Crystal record: YCo2Al2 (I4/mmm)

The starting structure is a calculated one from the Alexandria database (agm002907739).

How was it computed?
r2SCAN: meta-GGA DFT (our DFT code), gave the structure
HSE06: hybrid DFT (our DFT code), relaxed for itself
PBEsol: plane-wave DFT (our DFT code), relaxed for itself
PBEsol+SOC: plane-wave DFT (VASP), at the r2SCAN geometry

Computing times, on virtual CPUs of a shared AMD EPYC server
Method | k-points | One run
r2SCAN (our DFT code) | 10×10×10 | 45 s on 1 CPU
r2SCAN (VASP) | 10×10×10 | not given
PBEsol (our DFT code) | 10×10×10 | 30 s on 1 CPU
PBEsol+SOC (VASP) | 10×10×10 | not given
mBEEF (VASP) | 10×10×10 | not given
r2SCAN+rVV10 (VASP) | 10×10×10 | not given
HSE06 (our DFT code) | 8×8×8 | 45 s on 4 CPUs
PBEsol+DMFT (w2dynamics) | 12×12×12 | not given
One run is the wall time to compute the 5-atom cell from scratch, at fixed geometry with those k-points, plus any analysis of its bands, orbitals and charges, which differs between methods. DMFT's k-points and times are for primitive cells, which can have fewer atoms, and one run covers its bands and all the iterations of its loop.

The properties listed below are for a state with no moment on Co. HSE06 tends to make a metal's bands too wide and its moments too large, so a GGA is often nearer to measurement. The density of states is a broadened average over interpolated bands, and can be 20% or more from the value at the Fermi level itself.

Where are the atoms?
The crystal is tetragonal (I4/mmm). Its primitive cell in extended XYZ format, in Å:
5
Lattice="-3.9537 0 0 0 3.9537 0 1.9769 -1.9769 -5.061" pbc="T T T"
Al -1.977 0 -2.53
Al 0 1.977 -2.53
Co -1.977 1.977 -1.083
Co 0 0 -3.978
Y 0 0 0

What does the calculation predict?
Property | r2SCAN | HSE06 | PBEsol | PBEsol+SOC
Formation energy (eV/atom) | −0.334 | −0.164 | −0.425 | n/a
Volume per atom (Å³) | 15.82 | 15.70 | 15.58 | n/a
Bulk modulus (GPa) | 126 | 125 | 126 | n/a
Density of states at E_F (states/eV per atom) | 0.80 | 0.48 | 0.85 | 0.87
Shear modulus (GPa) | 39 | 36 | 40 | n/a
Debye temperature from elasticity (K) | 358 | 343 | 358 | n/a
Highest phonon at Γ (cm⁻¹) | n/a | 338 | 352 | n/a

It has no band gap in r2SCAN. It has none in HSE06 either. Dynamical mean-field theory (PBEsol+DMFT in w2dynamics; U = 7.3 eV and J = 0.88 eV on Co d) describes the paramagnet at 600 K. Such results depend on U and J. The paramagnet is a Fermi liquid. It has a mass enhancement of 1.3 and no large unscreened d moment.

What is known of its stability?
At 0 K, PBEsol finds no imaginary vibration at the zone centre.